Crystal record: LiScTiCoCu2Al3 (Pm)

LiScTiCoCu2Al3 was modelled from Sc2ZrCoCu2Al3 (Amm2) by replacing 50% of the Sc by Li in an ordered pattern, then replacing Zr by Ti.

The geometry is from r2SCAN (500 eV cutoff) under symmetry constraints. Values from the hybrid HSE06 and PBEsol follow a separate relaxation.

Computing times, on virtual CPUs of a shared AMD EPYC server
Method | k-points | One run
r2SCAN | 8×6×5 | 1.9 min on 1 CPU
PBEsol | 8×6×5 | 65 s on 1 CPU
r2SCAN (second run) | 8×6×5 | 2.3 min on 2 CPUs
HSE06 | 8×6×5 | 2.8 min on 4 CPUs
One run is the wall time to compute the 9-atom cell from scratch, at fixed geometry with those k-points, plus any analysis of its bands, orbitals and charges, which differs between methods.

The cell's proportions changed by 43% as it relaxed. The properties listed below are for a state with no moment on Co. HSE06 tends to make a metal's bands too wide and its moments too large, so a GGA is often nearer to measurement. The density of states is a broadened average over interpolated bands, and can be 20% or more from the value at the Fermi level itself.

The crystal is monoclinic (Pm). Its primitive cell in JSON:
{"lattice_angstrom": [[2.9167, 0.0, 0.0], [0.0, 6.2481, 3.4538], [0.0, -6.3542, 3.6413]], "species": ["Al", "Al", "Al", "Li", "Sc", "Co", "Cu", "Cu", "Ti"], "fractional": [[0.5, 0.9402, 0.9192], [0.5, 0.46, 0.1848], [0.5, 0.207, 0.4996], [0.0, 0.2035, 0.8186], [0.0, 0.8197, 0.1981], [0.0, 0.2108, 0.2295], [0.5, 0.8661, 0.5371], [0.5, 0.5349, 0.8601], [0.0, 0.5781, 0.5733]]}

Property | r2SCAN | HSE06 | PBEsol
Formation energy (eV/atom) | −0.314 | −0.269 | −0.332
Volume per atom (Å³) | 14.49 | 14.60 | 14.27
Bulk modulus (GPa) | 105 | n/a | 105
Density of states at E_F (states/eV per atom) | 0.61 | 0.44 | 0.66
Shear modulus (GPa) | 52 | n/a | 52
Debye temperature from elasticity (K) | 454 | n/a | 452

It has no band gap in r2SCAN. It has none in HSE06 either.

At 0 K, PBEsol finds no imaginary vibration at the zone centre.